Relaxed structures: NaLiNb2O6

A uniaxial stress strained NaLiNb2O6 along [0001]. Positive strain is tensile. Indices refer to the conventional cell of the ordered crystal (R3). The atoms and the rest of the lattice relaxed, so that the only stress is the imposed one.

NaLiNb2O6 (R3), -0.8% uniaxial strain along [0001], relaxed in r2SCAN (VASP):
{"group": "R3", "cell": {"a": 5.339, "c": 13.753}, "sites": [["Li", "3a", 0, 0, 0.7893], ["Na", "3a", 0, 0, 0.2677], ["Nb", "3a", 0, 0, 0.0054], ["Nb", "3a", 0, 0, 0.502], ["O", "9b", 0.0581, 0.3366, 0.0699], ["O", "9b", 0.089, 0.7454, 0.5675]]}

NaLiNb2O6 (R3), -0.8% uniaxial strain along [0001], relaxed in PBEsol (VASP):
{"group": "R3", "cell": {"a": 5.346, "c": 13.69}, "sites": [["Li", "3a", 0, 0, 0.7883], ["Na", "3a", 0, 0, 0.2647], ["Nb", "3a", 0, 0, 0.0047], ["Nb", "3a", 0, 0, 0.5012], ["O", "9b", 0.0622, 0.3368, 0.0708], ["O", "9b", 0.0937, 0.75, 0.5684]]}

NaLiNb2O6 (R3), -1.6% uniaxial strain along [0001], relaxed in r2SCAN (VASP):
{"group": "R3", "cell": {"a": 5.351, "c": 13.643}, "sites": [["Li", "3a", 0, 0, 0.2113], ["Na", "3a", 0, 0, 0.7328], ["Nb", "3a", 0, 0, 0.4979], ["Nb", "3a", 0, 0, 0.9946], ["O", "9b", 0.0033, 0.3918, 0.2633], ["O", "9b", 0.0104, 0.5884, 0.7657]]}

NaLiNb2O6 (R3), -1.6% uniaxial strain along [0001], relaxed in PBEsol (VASP):
{"group": "R3", "cell": {"a": 5.357, "c": 13.58}, "sites": [["Li", "3a", 0, 0, 0.7873], ["Na", "3a", 0, 0, 0.2637], ["Nb", "3a", 0, 0, 0.0048], ["Nb", "3a", 0, 0, 0.5013], ["O", "9b", 0.0623, 0.3368, 0.0711], ["O", "9b", 0.0932, 0.7496, 0.5687]]}

NaLiNb2O6 (R3), -2.4% uniaxial strain along [0001], relaxed in r2SCAN (VASP):
{"group": "R3", "cell": {"a": 5.363, "c": 13.532}, "sites": [["Li", "3a", 0, 0, 0.2115], ["Na", "3a", 0, 0, 0.734], ["Nb", "3a", 0, 0, 0.4978], ["Nb", "3a", 0, 0, 0.9945], ["O", "9b", 0.0034, 0.3922, 0.263], ["O", "9b", 0.0105, 0.5887, 0.7655]]}

NaLiNb2O6 (R3), -2.4% uniaxial strain along [0001], relaxed in PBEsol (VASP):
{"group": "R3", "cell": {"a": 5.369, "c": 13.47}, "sites": [["Li", "3a", 0, 0, 0.7863], ["Na", "3a", 0, 0, 0.2628], ["Nb", "3a", 0, 0, 0.0048], ["Nb", "3a", 0, 0, 0.5014], ["O", "9b", 0.0624, 0.3368, 0.0714], ["O", "9b", 0.0926, 0.749, 0.569]]}

NaLiNb2O6 (R3), -2.4% uniaxial strain along [0001], other dimensions held, relaxed in r2SCAN (VASP):
{"group": "R3", "cell": {"a": 5.331, "c": 13.532}, "sites": [["Li", "3a", 0, 0, 0.788], ["Na", "3a", 0, 0, 0.2665], ["Nb", "3a", 0, 0, 0.0054], ["Nb", "3a", 0, 0, 0.5019], ["O", "9b", 0.0553, 0.3372, 0.0703], ["O", "9b", 0.0868, 0.7425, 0.5679]]}

NaLiNb2O6 (R3), -2.4% uniaxial strain along [0001], other dimensions held, relaxed in PBEsol (VASP):
{"group": "R3", "cell": {"a": 5.337, "c": 13.47}, "sites": [["Li", "3a", 0, 0, 0.7859], ["Na", "3a", 0, 0, 0.2635], ["Nb", "3a", 0, 0, 0.0047], ["Nb", "3a", 0, 0, 0.5012], ["O", "9b", 0.0586, 0.3374, 0.0713], ["O", "9b", 0.0909, 0.7469, 0.5691]]}
